Trigonal SrPtAl2 from first principles

This crystal was derived from BaPtAl2 (R3m) by replacing Ba by Sr.

We optimised the atoms and lattice with plane-wave r2SCAN in our DFT code, keeping the symmetry. For comparison we relaxed it with PBEsol (our DFT code).

Computing times, on virtual CPUs of a shared AMD EPYC server
Method | k-points | One run
r2SCAN (our DFT code) | 11×11×11 | 66 s on 1 CPU
PBEsol (our DFT code) | 11×11×11 | 31 s on 1 CPU
MS2 (GPAW) | 11×11×11 | not given
HSE06 (our DFT code) | 9×9×9 | 46 s on 6 CPUs
HSEsol (our DFT code) | 9×9×9 | 41 s on 6 CPUs
RPA@r2SCAN (VASP) | n/a | not given
One run is the wall time to compute the 4-atom cell from scratch, at fixed geometry with those k-points, plus any analysis of its bands, orbitals and charges, which differs between methods. The RPA's time for a cell covers about twenty starts of its program, on the primitive cell and several k-meshes, which count as one run.

The plasma energy is the unscreened one, from the bands' slopes on the Fermi surface, which was sampled on a fine grid of its own, and not on the k-mesh. It is not the plasmon's energy, which is shifted by transitions between bands. Among metals that have been measured, Drude fits to optical data mostly come within 10% of such values for simple and noble metals. They are up to about 40% lower for transition metals and their compounds, and lower still for strongly correlated ones. The mean over directions is a root mean square. Spin-orbit coupling can matter with Pt: in tests on metals with 5d elements, it lowered the plasma energy by 5% typically and 17% at most. The resistivity is only the part that phonons cause in a perfect, ordered crystal, by the Boltzmann equation with harmonic phonons and no thermal expansion. In tests, half of 74 compounds measured 1.1 to 2 times r2SCAN's value, or 1.2 to 2.1 times PBEsol's, in part from their defects. A quarter measured more, carbides often several times as much, and a few about a third less than was computed. Spin-orbit coupling is left out, and can matter with Pt: in tests with Ta, W, Re, Ir and Pt, leaving it out put the resistivity 4 to 36% low. The mean over directions is the inverse of the mean conductivity, and is near a polycrystal's value.

Property | r2SCAN | PBEsol
Formation energy (eV/atom) | −0.832 | −0.728
Volume per atom (Å³) | 23.52 | 23.00
Resistivity from phonons at 300 K (mean over directions), in μΩ cm | 24.4 | 24.9
Drude plasma energy (mean over directions), in eV | 4.61 | 4.57

It has no band gap in r2SCAN. It has none in HSE06 or HSEsol either.

At 0 K, r2SCAN finds no imaginary vibration in a supercell of 256 atoms. The RPA's numerical error is about 5 meV per atom in a crystal with a clear gap and 15 in one without, or at times three times that, so it doesn't resolve smaller differences. In RPA@r2SCAN (VASP), at the r2SCAN geometry, this crystal's formation energy from the elements is −0.768 eV/atom.

data_SrPtAl2
_symmetry_space_group_name_H-M 'R3m'
_symmetry_Int_Tables_number 160
_cell_length_a 4.367
_cell_length_b 4.367
_cell_length_c 17.092
_cell_angle_alpha 90
_cell_angle_beta 90
_cell_angle_gamma 120
loop_
_atom_site_label
_atom_site_fract_x
_atom_site_fract_y
_atom_site_fract_z
Al1 0 0 0.5292
Al2 0 0 0.8059
Sr1 0 0 0.9988
Pt1 0 0 0.1813